Relaxed structures: USb

In USb, one U atom in 16 was replaced by Zr or Hf. All runs used one cell of 32 atoms, in which the atoms and the lattice relaxed.

USb (Fm-3m), spin-polarized, relaxed in PBEsol:
{"group": "Fm-3m", "cell": {"a": 6.091}, "sites": [["Sb", "4b", 0, 0, 0.5], ["U", "4a", 0, 0, 0]]}

USb (Fm-3m), spin-polarized, relaxed in r2SCAN:
{"group": "Fm-3m", "cell": {"a": 6.371}, "sites": [["Sb", "4b", 0, 0, 0.5], ["U", "4a", 0, 0, 0]]}

Zr substituting for U in USb (Fm-3m), 1 in 16, spin-polarized, relaxed in PBEsol:
{"group": "Im-3m", "cell": {"a": 12.14}, "sites": [["Sb", "8c", 0.25, 0.25, 0.25], ["Sb", "12d", 0, 0.25, 0.5], ["Sb", "12e", 0, 0, 0.2445], ["U", "6b", 0, 0, 0.5], ["U", "24h", 0, 0.2494, 0.2494], ["Zr", "2a", 0, 0, 0]]}

Zr substituting for U in USb (Fm-3m), 1 in 16, spin-polarized, relaxed in r2SCAN:
{"group": "Im-3m", "cell": {"a": 12.664}, "sites": [["Sb", "8c", 0.25, 0.25, 0.25], ["Sb", "12d", 0, 0.25, 0.5], ["Sb", "12e", 0, 0, 0.2404], ["U", "6b", 0, 0, 0.5], ["U", "24h", 0, 0.2493, 0.2493], ["Zr", "2a", 0, 0, 0]]}

Hf substituting for U in USb (Fm-3m), 1 in 16, spin-polarized, relaxed in PBEsol:
{"group": "Im-3m", "cell": {"a": 12.135}, "sites": [["Hf", "2a", 0, 0, 0], ["Sb", "8c", 0.25, 0.25, 0.25], ["Sb", "12d", 0, 0.25, 0.5], ["Sb", "12e", 0, 0, 0.2431], ["U", "6b", 0, 0, 0.5], ["U", "24h", 0, 0.2496, 0.2496]]}

Hf substituting for U in USb (Fm-3m), 1 in 16, spin-polarized, relaxed in r2SCAN:
{"group": "Im-3m", "cell": {"a": 12.636}, "sites": [["Hf", "2a", 0, 0, 0], ["Sb", "8c", 0.25, 0.25, 0.25], ["Sb", "12d", 0, 0.25, 0.5], ["Sb", "12e", 0, 0, 0.2401], ["U", "6b", 0, 0, 0.5], ["U", "24h", 0, 0.2493, 0.2493]]}
